Relaxed structures: TaNiAl2

Hydrostatic pressure was applied to TaNiAl2. The atoms and the lattice relaxed at each pressure.

TaNiAl2 (I4/mmm), at 1.5 GPa, relaxed in PBEsol (GPAW):
{"group": "I4/mmm", "cell": {"a": 3.84, "c": 7.775}, "sites": [["Al", "4d", 0, 0.5, 0.25], ["Ni", "2b", 0, 0, 0.5], ["Ta", "2a", 0, 0, 0]]}

TaNiAl2 (I4/mmm), at 3 GPa, relaxed in PBEsol (GPAW):
{"group": "I4/mmm", "cell": {"a": 3.829, "c": 7.748}, "sites": [["Al", "4d", 0, 0.5, 0.25], ["Ni", "2b", 0, 0, 0.5], ["Ta", "2a", 0, 0, 0]]}

TaNiAl2 (I4/mmm), at 4.5 GPa, relaxed in PBEsol (GPAW):
{"group": "I4/mmm", "cell": {"a": 3.819, "c": 7.723}, "sites": [["Al", "4d", 0, 0.5, 0.25], ["Ni", "2b", 0, 0, 0.5], ["Ta", "2a", 0, 0, 0]]}

TaNiAl2 (I4/mmm), at 6 GPa, relaxed in PBEsol (GPAW):
{"group": "I4/mmm", "cell": {"a": 3.809, "c": 7.698}, "sites": [["Al", "4d", 0, 0.5, 0.25], ["Ni", "2b", 0, 0, 0.5], ["Ta", "2a", 0, 0, 0]]}
